Relaxed structures: Zr4GeP2

One point defect at a time was put into Zr4GeP2: Zr vacancy (next to 4 P); Zr vacancy (next to 2 Ge and 2 P); H interstitial. The perfect cell has 28 atoms. Its lattice was held, and the atoms relaxed.

Zr4GeP2 (P21/m), relaxed in r2SCAN:
{"group": "P2_1/m", "cell": {"a": 3.738, "b": 12.407, "c": 6.29, "beta": 107.29}, "sites": [["Ge", "2e", 0.104, 0.75, 0.2082], ["P", "4f", 0.3626, 0.562, 0.7254], ["Zr", "2a", 0, 0, 0], ["Zr", "2e", 0.4411, 0.75, 0.8825], ["Zr", "4f", 0.2722, 0.121, 0.5442]]}

Zr4GeP2 (P21/m), relaxed in PBEsol:
{"group": "P2_1/m", "cell": {"a": 3.718, "b": 12.314, "c": 6.19, "beta": 107.48}, "sites": [["Ge", "2e", 0.1054, 0.75, 0.2111], ["P", "4f", 0.3628, 0.5617, 0.7257], ["Zr", "2a", 0, 0, 0], ["Zr", "2e", 0.4413, 0.75, 0.8828], ["Zr", "4f", 0.2714, 0.1209, 0.5427]]}

Zr4GeP2 (P21/m), relaxed in r2SCAN+rVV10:
{"group": "P2_1/m", "cell": {"a": 3.729, "b": 12.383, "c": 6.27, "beta": 107.3}, "sites": [["Ge", "2e", 0.1041, 0.25, 0.208], ["P", "4f", 0.3626, 0.0619, 0.7252], ["Zr", "2a", 0, 0, 0], ["Zr", "2e", 0.4412, 0.25, 0.882], ["Zr", "4f", 0.2722, 0.6212, 0.5446]]}

A neutral Zr vacancy (next to 4 P) in Zr4GeP2 (P21/m), 28-atom cell, relaxed in r2SCAN:
{"group": "P-1", "cell": {"a": 6.29, "b": 7.476, "c": 12.958, "alpha": 73.23, "beta": 85.08, "gamma": 72.71}, "sites": [["Ge", "2i", 0.2082, 0.3272, 0.2419], ["Ge", "2i", 0.2137, 0.8135, 0.2656], ["P", "2i", 0.2671, 0.7186, 0.9407], ["P", "2i", 0.2686, 0.2072, 0.94], ["P", "2i", 0.2703, 0.9012, 0.5628], ["P", "2i", 0.2744, 0.3999, 0.5627], ["Zr", "1c", 0, 0.5, 0], ["Zr", "2i", 0.0099, 0.7513, 0.4915], ["Zr", "2i", 0.1144, 0.8478, 0.7521], ["Zr", "2i", 0.1147, 0.3437, 0.7515], ["Zr", "2i", 0.4569, 0.5761, 0.1207], ["Zr", "2i", 0.4579, 0.9483, 0.3802], ["Zr", "2i", 0.4586, 0.0756, 0.12], ["Zr", "2i", 0.4587, 0.4426, 0.3795]]}

A neutral Zr vacancy (next to 4 P) in Zr4GeP2 (P21/m), 28-atom cell, relaxed in PBEsol:
{"group": "P-1", "cell": {"a": 6.19, "b": 7.436, "c": 12.863, "alpha": 73.2, "beta": 85.02, "gamma": 72.52}, "sites": [["Ge", "2i", 0.2115, 0.327, 0.2418], ["Ge", "2i", 0.2165, 0.8131, 0.2647], ["P", "2i", 0.2631, 0.2043, 0.9412], ["P", "2i", 0.2641, 0.7216, 0.9419], ["P", "2i", 0.2695, 0.9014, 0.5626], ["P", "2i", 0.2752, 0.3996, 0.5626], ["Zr", "1c", 0, 0.5, 0], ["Zr", "2i", 0.0089, 0.7505, 0.4924], ["Zr", "2i", 0.1143, 0.8473, 0.7523], ["Zr", "2i", 0.1145, 0.3438, 0.7513], ["Zr", "2i", 0.4585, 0.949, 0.3803], ["Zr", "2i", 0.4591, 0.0746, 0.1201], ["Zr", "2i", 0.4598, 0.4416, 0.3796], ["Zr", "2i", 0.462, 0.5762, 0.1202]]}

A neutral Zr vacancy (next to 4 P) in Zr4GeP2 (P21/m), 28-atom cell, relaxed in r2SCAN+rVV10:
{"group": "P-1", "cell": {"a": 6.27, "b": 7.459, "c": 12.933, "alpha": 73.24, "beta": 85.08, "gamma": 72.7}, "sites": [["Ge", "2i", 0.2084, 0.3272, 0.2422], ["Ge", "2i", 0.2139, 0.8137, 0.2652], ["P", "2i", 0.2665, 0.7194, 0.941], ["P", "2i", 0.2672, 0.2063, 0.9403], ["P", "2i", 0.2703, 0.9011, 0.5628], ["P", "2i", 0.2746, 0.3998, 0.5627], ["Zr", "1c", 0, 0.5, 0], ["Zr", "2i", 0.0094, 0.751, 0.492], ["Zr", "2i", 0.1147, 0.8476, 0.7522], ["Zr", "2i", 0.1148, 0.3435, 0.7515], ["Zr", "2i", 0.4574, 0.9487, 0.38], ["Zr", "2i", 0.4576, 0.5763, 0.1208], ["Zr", "2i", 0.4582, 0.0753, 0.1202], ["Zr", "2i", 0.4583, 0.4427, 0.3794]]}

A neutral Zr vacancy (next to 2 Ge and 2 P) in Zr4GeP2 (P21/m), 28-atom cell, relaxed in r2SCAN:
27
Lattice="1.869 6.0054 0 -7.476 0 0 3.738 0 12.4071" pbc="T T T"
Zr -5.59 5.993 0.005
P -0.01 4.354 0.797
P -3.727 4.415 0.93
Zr -1.901 2.721 1.496
Zr -5.581 2.766 1.516
Ge -3.792 1.209 3.102
Ge 0.065 1.211 3.102
Zr 0.004 5.361 3.102
Zr -1.901 2.721 4.707
Zr 1.895 2.766 4.687
P -3.727 4.415 5.273
P -0.01 4.354 5.407
Zr 1.886 5.993 6.198
Zr -1.886 5.964 6.259
P 1.877 1.658 6.939
P -1.878 1.643 6.979
Zr -3.744 3.298 7.671
Zr 0.004 3.259 7.699
Zr -1.869 0.685 9.331
Zr 1.869 0.685 9.279
Ge -1.869 4.746 9.292
Ge 1.869 4.746 9.319
Zr -0.006 3.298 10.94
Zr 3.742 3.259 10.911
P 1.86 1.643 11.631
P -1.861 1.658 11.671
Zr 1.852 5.964 12.351

A neutral Zr vacancy (next to 2 Ge and 2 P) in Zr4GeP2 (P21/m), 28-atom cell, relaxed in PBEsol:
27
Lattice="1.8589 5.9043 0 -7.4357 0 0 3.7179 0 12.3137" pbc="T T T"
Zr -5.561 5.896 0.008
P -0.013 4.275 0.782
P -3.706 4.359 0.972
Zr -5.553 2.722 1.506
Zr -1.891 2.667 1.489
Ge -3.8 1.148 3.078
Ge 0.091 1.161 3.078
Zr 0.005 5.254 3.078
Zr -1.891 2.667 4.668
Zr 1.883 2.722 4.651
P -3.706 4.359 5.185
P -0.013 4.275 5.375
Zr 1.875 5.896 6.149
Zr -1.875 5.878 6.186
P -1.87 1.619 6.924
P 1.869 1.635 6.89
Zr 0.004 3.2 7.645
Zr -3.721 3.253 7.59
Zr 1.86 0.686 9.211
Ge -1.858 4.656 9.228
Ge 1.86 4.656 9.243
Zr -1.858 0.686 9.259
Zr 3.722 3.2 10.825
Zr -0.004 3.253 10.881
P 1.848 1.619 11.546
P -1.849 1.635 11.581
Zr 1.843 5.878 12.285

A neutral Zr vacancy (next to 2 Ge and 2 P) in Zr4GeP2 (P21/m), 28-atom cell, relaxed in r2SCAN+rVV10:
27
Lattice="1.8647 5.9865 0 -7.4589 0 0 3.7294 0 12.3833" pbc="T T T"
Zr -5.576 5.974 0.007
P -0.011 4.336 0.793
P -3.718 4.406 0.948
Zr -1.896 2.705 1.5
Zr -5.569 2.753 1.518
Ge -3.792 1.186 3.096
Ge 0.072 1.193 3.096
Zr 0.004 5.333 3.096
Zr -1.896 2.705 4.692
Zr 1.89 2.753 4.674
P -3.718 4.406 5.244
P -0.011 4.336 5.399
Zr -1.882 5.948 6.239
Zr 1.883 5.974 6.184
P 1.873 1.656 6.926
P -1.874 1.64 6.963
Zr -3.734 3.295 7.651
Zr 0.004 3.253 7.689
Zr -1.865 0.692 9.313
Zr 1.865 0.692 9.262
Ge -1.865 4.735 9.277
Ge 1.865 4.735 9.298
Zr -0.005 3.295 10.924
Zr 3.733 3.253 10.886
P 1.855 1.64 11.612
P -1.856 1.656 11.649
Zr 1.848 5.948 12.336

A neutral H interstitial in Zr4GeP2 (P21/m), 28-atom cell, relaxed in r2SCAN:
29
Lattice="1.869 6.0054 0 -7.476 0 0 3.738 0 12.4071" pbc="T T T"
P 0.003 4.27 0.743
P -3.741 4.283 0.768
Zr -5.607 2.664 1.477
Zr -1.87 2.662 1.474
Zr 0 5.301 3.045
Zr -3.739 5.302 3.063
Ge -3.738 1.256 3.194
Ge -0.001 1.261 3.203
Zr -1.872 2.788 4.678
Zr 1.871 2.786 4.68
P -3.738 4.404 5.42
P 0 4.411 5.394
Zr -3.735 0.096 6.03
Zr -0.003 0.109 5.994
P -1.873 1.673 6.942
P 1.874 1.671 6.942
Zr -3.738 3.289 7.678
Zr 0.002 3.284 7.663
H -0.003 1.895 9.239
Zr -1.867 0.668 9.258
Zr 1.868 0.665 9.258
Ge -1.869 4.686 9.376
Ge 1.869 4.699 9.386
Zr -0.001 3.167 10.893
Zr 3.74 3.164 10.877
P -1.871 1.538 11.632
P 1.871 1.536 11.631
Zr -1.866 5.8 12.142
Zr 1.865 5.811 12.19

A neutral H interstitial in Zr4GeP2 (P21/m), 28-atom cell, relaxed in PBEsol:
29
Lattice="1.8589 5.9043 0 -7.4357 0 0 3.7179 0 12.3137" pbc="T T T"
P 0.002 4.202 0.731
P -3.721 4.214 0.756
Zr -5.578 2.624 1.461
Zr -1.859 2.622 1.458
Zr -3.72 5.212 3.037
Zr 0 5.211 3.019
Ge -3.718 1.248 3.162
Ge -0.001 1.253 3.171
Zr -1.862 2.749 4.641
Zr 1.862 2.746 4.644
P -3.719 4.329 5.377
P 0 4.336 5.351
Zr -3.714 0.078 6.014
Zr -0.004 0.094 5.975
P -1.863 1.646 6.884
P 1.865 1.642 6.883
Zr -3.718 3.232 7.615
Zr 0.002 3.223 7.601
Zr -1.852 0.658 9.184
Zr 1.854 0.656 9.184
H -0.001 1.831 9.165
Ge -1.858 4.598 9.299
Ge 1.858 4.606 9.31
Zr 0 3.106 10.811
Zr 3.719 3.107 10.794
P -1.862 1.517 11.541
P 1.862 1.514 11.539
Zr -1.855 5.719 12.074
Zr 1.855 5.731 12.122

A neutral H interstitial in Zr4GeP2 (P21/m), 28-atom cell, relaxed in r2SCAN+rVV10:
29
Lattice="1.8647 5.9865 0 -7.4589 0 0 3.7294 0 12.3833" pbc="T T T"
P 0.003 4.257 0.74
P -3.733 4.269 0.766
Zr -5.595 2.653 1.476
Zr -1.865 2.651 1.473
Zr 0 5.28 3.038
Zr -3.73 5.281 3.057
Ge -3.729 1.249 3.182
Ge -0.001 1.253 3.193
Zr -1.868 2.774 4.666
Zr 1.867 2.772 4.668
P -3.73 4.386 5.409
P 0 4.393 5.381
Zr -3.726 0.088 6.03
Zr -0.003 0.102 5.991
P -1.868 1.669 6.928
P 1.869 1.665 6.927
Zr 0.002 3.278 7.649
Zr -3.73 3.281 7.664
Zr -1.863 0.669 9.239
Zr 1.864 0.666 9.24
H -0.002 1.887 9.221
Ge -1.864 4.674 9.352
Ge 1.865 4.687 9.363
Zr 0 3.163 10.869
Zr 3.731 3.159 10.853
P -1.866 1.538 11.608
P 1.867 1.536 11.607
Zr -1.861 5.79 12.128
Zr 1.861 5.801 12.176
